Relaxed structures: MgRhSi2

Films of MgRhSi2 with (010) faces were cut to different thicknesses. Each has the bulk's composition, and bare surfaces. Indices refer to the conventional cell of the ordered crystal (Cmcm). The in-plane lattice was held at the bulk's, and all atoms relaxed.

MgRhSi2 (Cmcm), relaxed in PBEsol:
{"group": "Cmcm", "cell": {"a": 3.758, "b": 8.933, "c": 7.137}, "sites": [["Mg", "4c", 0, 0.0706, 0.75], ["Rh", "4c", 0, 0.2133, 0.25], ["Si", "8f", 0, 0.3585, 0.5434]]}

MgRhSi2 (Cmcm), relaxed in r2SCAN+D3(BJ)-ATM:
{"group": "Cmcm", "cell": {"a": 3.724, "b": 8.904, "c": 7.202}, "sites": [["Mg", "4c", 0, 0.0697, 0.75], ["Rh", "4c", 0, 0.2139, 0.25], ["Si", "8f", 0, 0.3577, 0.542]]}

The (010) surface of MgRhSi2 (Cmcm), 4.5 Å film, relaxed in r2SCAN:
8
Lattice="7.2374 0 0 0 3.7317 0 0 0 16.2076" pbc="T T F"
Mg 1.809 0 6.498
Si 3.86 1.866 7.204
Si 6.996 1.866 7.204
Rh 5.428 0 7.643
Rh 1.809 1.866 8.565
Si 0.242 0 9.003
Si 3.377 0 9.003
Mg 5.428 1.866 9.709

The (010) surface of MgRhSi2 (Cmcm), 4.5 Å film, relaxed in PBEsol:
8
Lattice="7.1402 0 0 0 3.756 0 0 0 16.2076" pbc="T T F"
Mg 1.785 0 6.492
Si 3.832 1.878 7.194
Si 6.879 1.878 7.194
Rh 5.355 0 7.625
Rh 1.785 1.878 8.583
Si 0.262 0 9.014
Si 3.309 0 9.014
Mg 5.355 1.878 9.716

The (010) surface of MgRhSi2 (Cmcm), 4.5 Å film, relaxed in r2SCAN+D3(BJ)-ATM:
8
Lattice="7.2039 0 0 0 3.7227 0 0 0 16.2076" pbc="T T F"
Mg 1.801 0 6.5
Si 3.84 1.861 7.199
Si 6.965 1.861 7.199
Rh 5.403 0 7.634
Rh 1.801 1.861 8.574
Si 0.238 0 9.009
Si 3.364 0 9.009
Mg 5.403 1.861 9.708

The (010) surface of MgRhSi2 (Cmcm), 8.9 Å film, relaxed in r2SCAN:
16
Lattice="7.2374 0 0 0 3.7317 0 0 0 20.6726" pbc="T T F"
Mg 1.809 0 6.546
Si 3.934 1.866 7.248
Si 6.922 1.866 7.248
Rh 5.428 0 7.774
Rh 1.809 1.866 8.497
Si 0.293 0 9.077
Si 3.325 0 9.077
Mg 5.428 1.866 9.683
Mg 1.809 1.866 10.99
Si 3.912 0 11.595
Si 6.944 0 11.595
Rh 5.428 1.866 12.175
Rh 1.809 0 12.898
Si 0.315 1.866 13.425
Si 3.303 1.866 13.425
Mg 5.428 0 14.126

The (010) surface of MgRhSi2 (Cmcm), 8.9 Å film, relaxed in PBEsol:
16
Lattice="7.1402 0 0 0 3.756 0 0 0 20.6726" pbc="T T F"
Mg 1.785 0 6.534
Si 3.89 1.878 7.221
Si 6.82 1.878 7.221
Rh 5.355 0 7.749
Rh 1.785 1.878 8.501
Si 0.297 0 9.087
Si 3.273 0 9.087
Mg 5.355 1.878 9.674
Mg 1.785 1.878 10.999
Si 3.867 0 11.586
Si 6.843 0 11.586
Rh 5.355 1.878 12.172
Rh 1.785 0 12.924
Si 0.32 1.878 13.451
Si 3.25 1.878 13.451
Mg 5.355 0 14.139

The (010) surface of MgRhSi2 (Cmcm), 8.9 Å film, relaxed in r2SCAN+D3(BJ)-ATM:
16
Lattice="7.2039 0 0 0 3.7227 0 0 0 20.6726" pbc="T T F"
Mg 1.801 0 6.553
Si 3.913 1.861 7.25
Si 6.893 1.861 7.25
Rh 5.403 0 7.774
Rh 1.801 1.861 8.508
Si 0.292 0 9.088
Si 3.31 0 9.088
Mg 5.403 1.861 9.679
Mg 1.801 1.861 10.994
Si 3.894 0 11.585
Si 6.912 0 11.585
Rh 5.403 1.861 12.165
Rh 1.801 0 12.899
Si 0.311 1.861 13.422
Si 3.291 1.861 13.422
Mg 5.403 0 14.119

The (010) surface of MgRhSi2 (Cmcm), 13.4 Å film, relaxed in r2SCAN:
24
Lattice="7.2374 0 0 0 3.7317 0 0 0 25.1376" pbc="T T F"
Mg 1.809 0 6.518
Si 3.935 1.866 7.254
Si 6.921 1.866 7.254
Rh 5.428 0 7.764
Rh 1.809 1.866 8.482
Si 0.29 0 9.068
Si 3.329 0 9.068
Mg 5.428 1.866 9.711
Mg 1.809 1.866 10.987
Si 3.924 0 11.594
Si 6.932 0 11.594
Rh 5.428 1.866 12.239
Rh 1.809 0 12.899
Si 0.306 1.866 13.544
Si 3.313 1.866 13.544
Mg 5.428 0 14.15
Mg 1.809 0 15.427
Si 3.909 1.866 16.069
Si 6.947 1.866 16.069
Rh 5.428 0 16.656
Rh 1.809 1.866 17.374
Si 0.317 0 17.883
Si 3.302 0 17.883
Mg 5.428 1.866 18.62

The (010) surface of MgRhSi2 (Cmcm), 13.4 Å film, relaxed in PBEsol:
24
Lattice="7.1402 0 0 0 3.756 0 0 0 25.1376" pbc="T T F"
Mg 1.785 0 6.508
Si 3.894 1.878 7.236
Si 6.816 1.878 7.236
Rh 5.355 0 7.752
Rh 1.785 1.878 8.485
Si 0.296 0 9.077
Si 3.274 0 9.077
Mg 5.355 1.878 9.707
Mg 1.785 1.878 10.993
Si 3.88 0 11.583
Si 6.831 0 11.583
Rh 5.355 1.878 12.236
Rh 1.785 0 12.901
Si 0.31 1.878 13.555
Si 3.26 1.878 13.555
Mg 5.355 0 14.145
Mg 1.785 0 15.43
Si 3.866 1.878 16.061
Si 6.844 1.878 16.061
Rh 5.355 0 16.652
Rh 1.785 1.878 17.386
Si 0.324 0 17.901
Si 3.246 0 17.901
Mg 5.355 1.878 18.629

The (010) surface of MgRhSi2 (Cmcm), 13.4 Å film, relaxed in r2SCAN+D3(BJ)-ATM:
24
Lattice="7.2039 0 0 0 3.7227 0 0 0 25.1376" pbc="T T F"
Mg 1.801 0 6.532
Si 3.916 1.861 7.266
Si 6.89 1.861 7.266
Rh 5.403 0 7.775
Rh 1.801 1.861 8.499
Si 0.289 0 9.086
Si 3.313 0 9.086
Mg 5.403 1.861 9.718
Mg 1.801 1.861 10.996
Si 3.907 0 11.593
Si 6.899 0 11.593
Rh 5.403 1.861 12.239
Rh 1.801 0 12.899
Si 0.305 1.861 13.545
Si 3.297 1.861 13.545
Mg 5.403 0 14.142
Mg 1.801 0 15.419
Si 3.891 1.861 16.052
Si 6.915 1.861 16.052
Rh 5.403 0 16.638
Rh 1.801 1.861 17.362
Si 0.314 0 17.871
Si 3.288 0 17.871
Mg 5.403 1.861 18.605

The (010) surface of MgRhSi2 (Cmcm), 17.9 Å film, relaxed in r2SCAN:
32
Lattice="7.2374 0 0 0 3.7317 0 0 0 29.6026" pbc="T T F"
Mg 1.809 0 6.536
Si 3.938 1.866 7.259
Si 6.919 1.866 7.259
Rh 5.428 0 7.762
Rh 1.809 1.866 8.481
Si 0.285 0 9.072
Si 3.334 0 9.072
Mg 5.428 1.866 9.711
Mg 1.809 1.866 10.981
Si 3.926 0 11.589
Si 6.93 0 11.589
Rh 5.428 1.866 12.237
Rh 1.809 0 12.881
Si 0.306 1.866 13.51
Si 3.313 1.866 13.51
Mg 5.428 0 14.182
Mg 1.809 0 15.42
Si 3.925 1.866 16.093
Si 6.932 1.866 16.093
Rh 5.428 0 16.722
Rh 1.809 1.866 17.366
Si 0.308 0 18.014
Si 3.311 0 18.014
Mg 5.428 1.866 18.622
Mg 1.809 1.866 19.892
Si 3.903 0 20.531
Si 6.953 0 20.531
Rh 5.428 1.866 21.121
Rh 1.809 0 21.841
Si 0.319 1.866 22.343
Si 3.3 1.866 22.343
Mg 5.428 0 23.067

The (010) surface of MgRhSi2 (Cmcm), 17.9 Å film, relaxed in PBEsol:
32
Lattice="7.1402 0 0 0 3.756 0 0 0 29.6026" pbc="T T F"
Mg 1.785 0 6.524
Si 3.896 1.878 7.24
Si 6.815 1.878 7.24
Rh 5.355 0 7.751
Rh 1.785 1.878 8.486
Si 0.292 0 9.081
Si 3.278 0 9.081
Mg 5.355 1.878 9.708
Mg 1.785 1.878 10.987
Si 3.881 0 11.58
Si 6.829 0 11.58
Rh 5.355 1.878 12.236
Rh 1.785 0 12.888
Si 0.311 1.878 13.527
Si 3.26 1.878 13.527
Mg 5.355 0 14.174
Mg 1.785 0 15.429
Si 3.881 1.878 16.075
Si 6.83 1.878 16.075
Rh 5.355 0 16.714
Rh 1.785 1.878 17.366
Si 0.311 0 18.023
Si 3.259 0 18.023
Mg 5.355 1.878 18.615
Mg 1.785 1.878 19.895
Si 3.862 0 20.522
Si 6.848 0 20.522
Rh 5.355 1.878 21.117
Rh 1.785 0 21.851
Si 0.325 1.878 22.362
Si 3.245 1.878 22.362
Mg 5.355 0 23.079

The (010) surface of MgRhSi2 (Cmcm), 17.9 Å film, relaxed in r2SCAN+D3(BJ)-ATM:
32
Lattice="7.2039 0 0 0 3.7227 0 0 0 29.6026" pbc="T T F"
Mg 1.801 0 6.558
Si 3.917 1.861 7.28
Si 6.889 1.861 7.28
Rh 5.403 0 7.782
Rh 1.801 1.861 8.509
Si 0.284 0 9.098
Si 3.318 0 9.098
Mg 5.403 1.861 9.727
Mg 1.801 1.861 10.999
Si 3.908 0 11.596
Si 6.898 0 11.596
Rh 5.403 1.861 12.246
Rh 1.801 0 12.891
Si 0.304 1.861 13.521
Si 3.298 1.861 13.521
Mg 5.403 0 14.181
Mg 1.801 0 15.421
Si 3.906 1.861 16.081
Si 6.9 1.861 16.081
Rh 5.403 0 16.711
Rh 1.801 1.861 17.357
Si 0.306 0 18.006
Si 3.296 0 18.006
Mg 5.403 1.861 18.603
Mg 1.801 1.861 19.876
Si 3.886 0 20.504
Si 6.92 0 20.504
Rh 5.403 1.861 21.094
Rh 1.801 0 21.821
Si 0.315 1.861 22.323
Si 3.287 1.861 22.323
Mg 5.403 0 23.045
